Relaxed structures: LaPdBi2

In LaPdBi2, one Bi atom in 16 (4-fold site) was replaced by Mg or Sn. All runs used one cell of 32 atoms, in which the atoms and the lattice relaxed.

LaPdBi2 (C2/m), relaxed in r2SCAN:
{"group": "C2/m", "cell": {"a": 6.685, "b": 6.685, "c": 10.414, "beta": 108.56}, "sites": [["Bi", "4e", 0.25, 0.25, 0], ["Bi", "4i", 0.1715, 0.5, 0.35], ["La", "4i", 0.1277, 0, 0.2577], ["Pd", "4h", 0, 0.245, 0.5]]}

Mg substituting for Bi (4-fold site) in LaPdBi2 (C2/m), 1 in 16, relaxed in PBEsol:
32
Lattice="9.3894 -0.0005 0.0009 0.0005 -9.3894 -0.0009 2.3463 2.3463 -9.4513" pbc="T T T"
La 2.36 -7.03 -6.991
La 7.031 -7.03 -6.997
La 2.36 -2.359 -6.997
La 7.03 -2.36 -7.042
Bi 4.66 -4.73 -6.186
Bi 9.428 -4.73 -6.208
Bi 4.66 0.038 -6.208
Bi 9.424 0.034 -6.217
Pd 7.051 -4.527 -4.779
Pd 4.863 -2.339 -4.779
Pd 9.226 -2.342 -4.794
Pd 7.048 -0.164 -4.794
Pd 9.715 -7.05 -4.549
Pd 4.355 -7.048 -4.542
Pd 2.342 -5.035 -4.542
Pd 2.34 0.325 -4.549
Bi 7.041 -7.047 -3.431
Bi 2.343 -2.349 -3.431
Bi 7.05 -2.34 -3.078
Mg 2.345 -7.045 -2.713
La 4.745 -4.645 -2.533
La 9.343 -4.648 -2.542
La 4.742 -0.046 -2.542
La 9.34 -0.05 -2.516
Bi 4.67 -7.051 -0.095
Bi 0.021 -7.03 -0.079
Bi 2.338 -4.72 -0.095
Bi 2.359 0.02 -0.078
Bi 7.055 -4.696 -0.037
Bi 9.386 -2.361 -0.017
Bi 4.694 -2.334 -0.037
Bi 7.029 -0.004 -0.017

Mg substituting for Bi (4-fold site) in LaPdBi2 (C2/m), 1 in 16, relaxed in r2SCAN:
32
Lattice="9.4897 -0.0034 -0.002 0.0034 -9.4897 0.002 2.3737 2.3737 -9.696" pbc="T T T"
La 2.391 -7.102 -7.167
La 7.109 -7.107 -7.225
La 2.386 -2.385 -7.225
La 7.108 -2.385 -7.226
Bi 4.709 -4.785 -6.269
Bi 9.546 -4.794 -6.297
Bi 9.539 0.046 -6.283
Bi 4.699 0.053 -6.297
Pd 7.141 -4.624 -4.918
Pd 4.87 -2.353 -4.918
Pd 9.358 -2.373 -4.941
Pd 7.12 -0.135 -4.941
Pd 4.395 -7.119 -4.625
Pd 9.839 -7.121 -4.628
Pd 2.375 -5.099 -4.625
Pd 2.372 0.346 -4.628
Bi 7.121 -7.13 -3.583
Bi 2.363 -2.372 -3.583
Bi 7.124 -2.369 -3.314
Mg 2.375 -7.119 -2.829
La 4.809 -4.684 -2.584
La 9.434 -4.688 -2.583
La 4.805 -0.059 -2.583
La 9.429 -0.065 -2.559
Bi 2.382 -9.456 -0.089
Bi 0.037 -7.111 -0.089
Bi 4.707 -7.121 -0.111
Bi 2.372 -4.787 -0.111
Bi 7.122 -4.731 -0.041
Bi 4.762 -2.371 -0.041
Bi 9.467 -2.383 -0.018
Bi 7.11 -0.026 -0.018

Sn substituting for Bi (4-fold site) in LaPdBi2 (C2/m), 1 in 16, relaxed in PBEsol:
32
Lattice="9.3583 -0.0011 0.0002 0.0011 -9.3583 -0.0002 2.3391 2.3391 -9.5822" pbc="T T T"
La 2.343 -7.016 -7.139
La 7.015 -7.016 -7.084
La 2.344 -2.345 -7.084
La 7.016 -2.344 -7.103
Bi 4.66 -4.699 -6.278
Bi 9.373 -4.697 -6.276
Bi 4.662 0.014 -6.276
Bi 9.375 0.015 -6.288
Pd 7.015 -4.521 -4.8
Pd 4.838 -2.344 -4.8
Pd 9.206 -2.336 -4.803
Pd 7.023 -0.153 -4.803
Pd 4.47 -7.022 -4.741
Pd 9.567 -7.024 -4.745
Pd 2.338 -4.889 -4.741
Pd 2.335 0.207 -4.745
Bi 7.021 -7.019 -3.434
Bi 2.34 -2.339 -3.434
Sn 2.339 -7.02 -3.14
Bi 7.024 -2.336 -3.1
La 4.689 -4.67 -2.504
La 9.349 -4.67 -2.522
La 4.689 -0.011 -2.522
La 9.349 -0.01 -2.5
Bi 6.999 -9.346 -0.013
Bi 4.681 -7.032 -0.019
Bi 9.358 -6.998 -0.027
Bi 2.327 -4.678 -0.019
Bi 7.033 -4.692 -0.005
Bi 0.014 -2.361 -0.013
Bi 4.668 -2.327 -0.005
Bi 2.361 -0.001 -0.027

Sn substituting for Bi (4-fold site) in LaPdBi2 (C2/m), 1 in 16, relaxed in r2SCAN:
32
Lattice="9.4511 -0.0013 -0.0009 0.0013 -9.4511 0.0009 2.3633 2.3633 -9.8558" pbc="T T T"
La 2.366 -7.086 -7.359
La 7.087 -7.086 -7.323
La 2.367 -2.366 -7.323
La 7.087 -2.366 -7.307
Bi 4.708 -4.744 -6.384
Bi 9.469 -4.745 -6.38
Bi 4.708 0.017 -6.38
Bi 9.469 0.017 -6.392
Pd 4.537 -7.087 -4.883
Pd 9.64 -7.094 -4.886
Pd 2.365 -4.915 -4.883
Pd 7.087 -4.588 -4.937
Pd 4.865 -2.366 -4.937
Pd 9.316 -2.358 -4.942
Pd 7.094 -0.137 -4.942
Pd 2.358 0.188 -4.886
Bi 7.09 -7.089 -3.579
Bi 2.364 -2.362 -3.579
Sn 2.363 -7.09 -3.369
Bi 7.092 -2.361 -3.302
La 9.446 -4.719 -2.562
La 4.733 -0.006 -2.562
La 4.733 -4.719 -2.544
La 9.444 -0.008 -2.541
Bi 7.067 -9.441 -0.012
Bi 4.728 -7.1 -0.008
Bi 9.45 -7.067 -0.021
Bi 2.352 -4.724 -0.008
Bi 7.1 -4.736 -0.002
Bi 0.011 -2.385 -0.012
Bi 4.716 -2.352 -0.002
Bi 2.385 -0.002 -0.021
